Relaxed structures: MgAg2Cu

One point defect at a time was put into MgAg2Cu: Mg vacancy; Ag-on-Mg antisite; H interstitial. The perfect cell has 36 atoms. Its lattice was held, and the atoms relaxed.

MgAg2Cu (I-4m2), relaxed in PBEsol:
{"group": "I-4m2", "cell": {"a": 3.93, "c": 8.086}, "sites": [["Ag", "2b", 0, 0, 0.5], ["Ag", "2c", 0, 0.5, 0.25], ["Cu", "2d", 0, 0.5, 0.75], ["Mg", "2a", 0, 0, 0]]}

A neutral Mg vacancy in MgAg2Cu (I-4m2), 36-atom cell, relaxed in r2SCAN:
{"group": "I-4m2", "cell": {"a": 11.878, "c": 8.148}, "sites": [["Ag", "2b", 0, 0, 0.5], ["Ag", "2d", 0, 0.5, 0.75], ["Ag", "8g", 0.1613, 0.1613, 0], ["Ag", "8h", 0.1672, 0.3328, 0.25], ["Ag", "8i", 0, 0.1614, 0.7517], ["Ag", "8i", 0, 0.333, 0.5017], ["Cu", "2c", 0, 0.5, 0.25], ["Cu", "8h", 0.167, 0.333, 0.75], ["Cu", "8i", 0, 0.167, 0.2514], ["Mg", "8g", 0.1682, 0.1682, 0.5], ["Mg", "8i", 0, 0.3332, 0.9991]]}

A neutral Mg vacancy in MgAg2Cu (I-4m2), 36-atom cell, relaxed in PBEsol:
{"group": "I-4m2", "cell": {"a": 11.79, "c": 8.086}, "sites": [["Ag", "2a", 0, 0, 0], ["Ag", "2c", 0, 0.5, 0.25], ["Ag", "8g", 0.1612, 0.1612, 0.5], ["Ag", "8h", 0.1672, 0.3328, 0.75], ["Ag", "8i", 0, 0.1618, 0.2514], ["Ag", "8i", 0, 0.333, 0.0013], ["Cu", "2d", 0, 0.5, 0.75], ["Cu", "8h", 0.167, 0.333, 0.25], ["Cu", "8i", 0, 0.1664, 0.7507], ["Mg", "8g", 0.1682, 0.1682, 0], ["Mg", "8i", 0, 0.3329, 0.4992]]}

A neutral Ag-on-Mg antisite in MgAg2Cu (I-4m2), 36-atom cell, relaxed in r2SCAN:
{"group": "I-4m2", "cell": {"a": 11.878, "c": 8.148}, "sites": [["Ag", "2a", 0, 0, 0], ["Ag", "2b", 0, 0, 0.5], ["Ag", "2d", 0, 0.5, 0.75], ["Ag", "8g", 0.1676, 0.1676, 0], ["Ag", "8h", 0.1663, 0.3337, 0.25], ["Ag", "8i", 0, 0.1672, 0.7498], ["Ag", "8i", 0, 0.3326, 0.4998], ["Cu", "2c", 0, 0.5, 0.25], ["Cu", "8h", 0.1664, 0.3336, 0.75], ["Cu", "8i", 0, 0.1651, 0.2483], ["Mg", "8g", 0.1668, 0.1668, 0.5], ["Mg", "8i", 0, 0.3341, 0.0001]]}

A neutral Ag-on-Mg antisite in MgAg2Cu (I-4m2), 36-atom cell, relaxed in PBEsol:
{"group": "I-4m2", "cell": {"a": 11.79, "c": 8.086}, "sites": [["Ag", "2a", 0, 0, 0], ["Ag", "2b", 0, 0, 0.5], ["Ag", "2d", 0, 0.5, 0.75], ["Ag", "8g", 0.1675, 0.1675, 0], ["Ag", "8h", 0.1664, 0.3336, 0.25], ["Ag", "8i", 0, 0.167, 0.75], ["Ag", "8i", 0, 0.3324, 0.4998], ["Cu", "2c", 0, 0.5, 0.25], ["Cu", "8h", 0.1664, 0.3336, 0.75], ["Cu", "8i", 0, 0.1646, 0.2476], ["Mg", "8g", 0.1668, 0.1668, 0.5], ["Mg", "8i", 0, 0.3339, 0.0001]]}

A neutral H interstitial in MgAg2Cu (I-4m2), 36-atom cell, relaxed in r2SCAN:
{"group": "Imm2", "cell": {"a": 11.878, "b": 11.878, "c": 8.148}, "sites": [["Ag", "2a", 0, 0, 0.5086], ["Ag", "2b", 0, 0.5, 0.2498], ["Ag", "4c", 0.1677, 0, 0.7493], ["Ag", "4c", 0.1692, 0.5, 0.0005], ["Ag", "4d", 0, 0.1755, 0.2499], ["Ag", "4d", 0, 0.336, 0.5049], ["Ag", "8e", 0.1646, 0.1678, 0.9967], ["Ag", "8e", 0.1712, 0.3361, 0.7498], ["Cu", "2b", 0, 0.5, 0.7479], ["Cu", "4c", 0.1611, 0, 0.2491], ["Cu", "4d", 0, 0.1698, 0.7492], ["Cu", "8e", 0.1661, 0.3337, 0.2499], ["H", "2a", 0, 0, 0.2598], ["Mg", "2a", 0, 0, 0.9906], ["Mg", "4c", 0.1694, 0.5, 0.4992], ["Mg", "4d", 0, 0.3366, 0.9951], ["Mg", "8e", 0.1665, 0.1694, 0.5033]]}

A neutral H interstitial in MgAg2Cu (I-4m2), 36-atom cell, relaxed in PBEsol:
{"group": "Imm2", "cell": {"a": 11.79, "b": 11.79, "c": 8.086}, "sites": [["Ag", "2a", 0, 0, 0.5092], ["Ag", "2b", 0, 0.5, 0.2495], ["Ag", "4c", 0.1684, 0.5, 0.9998], ["Ag", "4c", 0.1684, 0, 0.7492], ["Ag", "4d", 0, 0.1736, 0.2495], ["Ag", "4d", 0, 0.3352, 0.5035], ["Ag", "8e", 0.1651, 0.1673, 0.9972], ["Ag", "8e", 0.1702, 0.3353, 0.7497], ["Cu", "2b", 0, 0.5, 0.7482], ["Cu", "4c", 0.1629, 0, 0.2487], ["Cu", "4d", 0, 0.1693, 0.7489], ["Cu", "8e", 0.166, 0.3335, 0.2499], ["H", "2a", 0, 0, 0.2664], ["Mg", "2a", 0, 0, 0.9898], ["Mg", "4c", 0.1683, 0.5, 0.4993], ["Mg", "4d", 0, 0.3357, 0.9959], ["Mg", "8e", 0.1669, 0.1688, 0.5025]]}
